Relaxed structures: CdO

One point defect at a time was put into CdO: O vacancy; O interstitial; H interstitial. The perfect cell has 32 atoms. Its lattice was held, and the atoms relaxed.

A neutral O interstitial in CdO (Fm-3m), 32-atom cell, relaxed in PBE (VASP):
{"group": "R3m", "cell": {"a": 13.528, "c": 8.284}, "sites": [["Cd", "3a", 0, 0, 0.0076], ["Cd", "9b", 0, 0.5, 0.0076], ["Cd", "9b", 0.0888, 0.1776, 0.684], ["Cd", "9b", 0.1777, 0.0888, 0.3312], ["Cd", "18c", 0.0829, 0.4162, 0.6743], ["O", "3a", 0, 0, 0.4192], ["O", "3a", 0, 0, 0.5958], ["O", "9b", 0, 0.5, 0.5076], ["O", "9b", 0.0858, 0.1715, 0.167], ["O", "9b", 0.1715, 0.0858, 0.8481], ["O", "18c", 0.0838, 0.4172, 0.1743]]}
